Relaxed structures: Ta2CN

In Ta2CN, every Ta atom was replaced by V or Nb. Each began in the structure of Ta2CN, and the atoms and the lattice relaxed within its symmetry.

Ta2CN (P3m1), relaxed in optB88-vdW (CP2K):
{"group": "P3m1", "cell": {"a": 3.256, "c": 5.895}, "sites": [["C", "1a", 0, 0, 0.8678], ["N", "1c", "2/3", "1/3", 0.3624], ["Ta", "1a", 0, 0, 0.5218], ["Ta", "1c", "2/3", "1/3", 0.0179]]}

V2CN (P-6m2), relaxed in r2SCAN (our DFT code):
{"group": "P-6m2", "cell": {"a": 3.408, "c": 4.048}, "sites": [["C", "1f", "2/3", "1/3", 0.5], ["N", "1c", "1/3", "2/3", 0], ["V", "1d", "1/3", "2/3", 0.5], ["V", "1e", "2/3", "1/3", 0]]}

V2CN (P-6m2), relaxed in HSE06 (our DFT code):
{"group": "P-6m2", "cell": {"a": 3.377, "c": 4.025}, "sites": [["C", "1f", "2/3", "1/3", 0.5], ["N", "1c", "1/3", "2/3", 0], ["V", "1d", "1/3", "2/3", 0.5], ["V", "1e", "2/3", "1/3", 0]]}

Nb2CN (P3m1), relaxed in PBEsol (our DFT code):
{"group": "P3m1", "cell": {"a": 3.273, "c": 5.764}, "sites": [["C", "1a", 0, 0, 0.868], ["N", "1c", "2/3", "1/3", 0.3673], ["Nb", "1a", 0, 0, 0.5174], ["Nb", "1c", "2/3", "1/3", 0.0173]]}

Nb2CN (P3m1), relaxed in HSE06 (our DFT code):
{"group": "P3m1", "cell": {"a": 3.25, "c": 5.844}, "sites": [["C", "1a", 0, 0, 0.8667], ["N", "1c", "2/3", "1/3", 0.363], ["Nb", "1a", 0, 0, 0.5219], ["Nb", "1c", "2/3", "1/3", 0.0184]]}

V2CN (P3m1), held on the lattice of Ta2CN, spin-polarized, relaxed in r2SCAN (our DFT code):
{"group": "P3m1", "cell": {"a": 3.251, "c": 5.887}, "sites": [["C", "1a", 0, 0, 0.882], ["N", "1c", "2/3", "1/3", 0.3692], ["V", "1a", 0, 0, 0.5006], ["V", "1c", "2/3", "1/3", 0.0182]]}

V2CN (P3m1), held on the lattice of Ta2CN, spin-polarized, relaxed in PBEsol (our DFT code):
{"group": "P3m1", "cell": {"a": 3.231, "c": 5.873}, "sites": [["C", "1a", 0, 0, 0.8794], ["N", "1c", "2/3", "1/3", 0.3727], ["V", "1a", 0, 0, 0.5017], ["V", "1c", "2/3", "1/3", 0.0162]]}
